Relaxed structures: SnGe4STe4

One point defect at a time was put into SnGe4STe4: Te vacancy (site 2 of 4); H interstitial. The perfect cell has 30 atoms. Its lattice was held, and the atoms relaxed.

SnGe4STe4 (P1), relaxed in rVV10:
30
Lattice="6.3739 -3.6805 -0.0001 -0.0004 7.3602 -0.0001 -2.1251 1.2265 18.396" pbc="T T T"
Ge 0.001 0 0.204
Ge 4.25 0 0.204
Ge 2.125 3.68 0.204
Te 4.249 -2.453 1.702
Te 2.124 1.227 1.702
Te -0.001 4.908 1.702
Sn 2.123 -1.226 4.155
Sn -0.002 2.454 4.155
Sn 4.247 2.454 4.155
S -0.002 0.001 5.45
S 4.247 0 5.45
S 2.122 3.681 5.45
Ge 4.252 -2.455 7.427
Ge 2.127 1.225 7.427
Ge 0.003 4.905 7.427
Te 2.126 -1.228 8.934
Te 0.002 2.452 8.934
Te 4.251 2.452 8.934
Ge 0 -0.001 11.166
Ge 4.249 -0.001 11.165
Ge 2.124 3.679 11.165
Te 4.248 -2.454 12.668
Te 2.124 1.227 12.668
Te -0.001 4.907 12.668
Ge 2.124 -1.227 14.883
Ge -0.001 2.453 14.883
Ge 4.249 2.453 14.883
Te -0.002 0.001 16.384
Te 4.247 0 16.384
Te 2.122 3.68 16.384

A neutral Te vacancy (site 2 of 4) in SnGe4STe4 (P1), 30-atom cell, relaxed in rVV10:
29
Lattice="6.3739 -3.6805 -0.0001 -0.0004 7.3602 -0.0001 -2.1251 1.2265 18.396" pbc="T T T"
Ge 0.012 -0.006 0.186
Ge 4.255 -0.002 0.165
Ge 2.132 3.679 0.163
Te 4.254 -2.454 1.651
Te 2.132 1.232 1.691
Te 0.003 4.901 1.691
Sn 2.146 -1.226 4.175
Sn 0.029 2.45 4.188
Sn 4.279 2.453 4.172
S 0.064 -0.028 5.494
S 4.27 0.043 5.488
S 2.125 3.665 5.477
Ge 2.176 1.226 7.492
Ge 0.026 4.931 7.492
Ge 4.263 4.897 7.475
Te 2.178 -1.227 8.997
Te 0.017 2.445 9.02
Te 4.291 2.477 9.014
Ge 4.27 -0.384 11.33
Ge 2.268 3.785 11.288
Ge -0.385 0.276 11.353
Te 2.088 1.199 12.535
Te -0.053 4.925 12.534
Ge 0.017 2.476 14.749
Ge 4.226 2.416 14.776
Ge 2.079 6.141 14.771
Te 4.231 0.012 16.293
Te 2.095 3.672 16.301
Te -0.008 7.353 16.292

A neutral H interstitial in SnGe4STe4 (P1), 30-atom cell, relaxed in rVV10:
31
Lattice="6.3739 -3.6805 -0.0001 -0.0004 7.3602 -0.0001 -2.1251 1.2265 18.396" pbc="T T T"
Ge 4.26 0.148 0.11
Ge 2.11 3.772 0.143
Ge 0.043 0.086 0.152
Te 4.259 -2.359 1.637
Te 2.158 1.296 1.669
Te -0.009 4.972 1.673
Sn 4.267 2.853 3.955
Sn 0.102 2.43 4.09
Sn 2.049 6.113 4.088
H 4.256 0.835 4.899
S 0.014 0.059 5.431
S 2.138 3.738 5.42
S 4.266 -0.383 5.637
Ge 2.148 1.154 7.442
Ge 0.022 4.836 7.447
Ge 4.271 4.784 7.521
Te 4.27 2.332 9.002
Te 0.035 2.391 8.958
Te 2.134 6.075 8.953
Ge 0.016 -0.006 11.195
Ge 4.27 0.005 11.194
Ge 2.141 3.671 11.188
Te 2.14 1.213 12.687
Te 0.024 4.888 12.699
Te 4.264 4.88 12.696
Ge 2.137 -1.169 14.87
Ge 0.008 2.516 14.868
Ge 4.265 2.514 14.875
Te 0.016 0.034 16.385
Te 4.262 0.029 16.386
Te 2.135 3.717 16.379
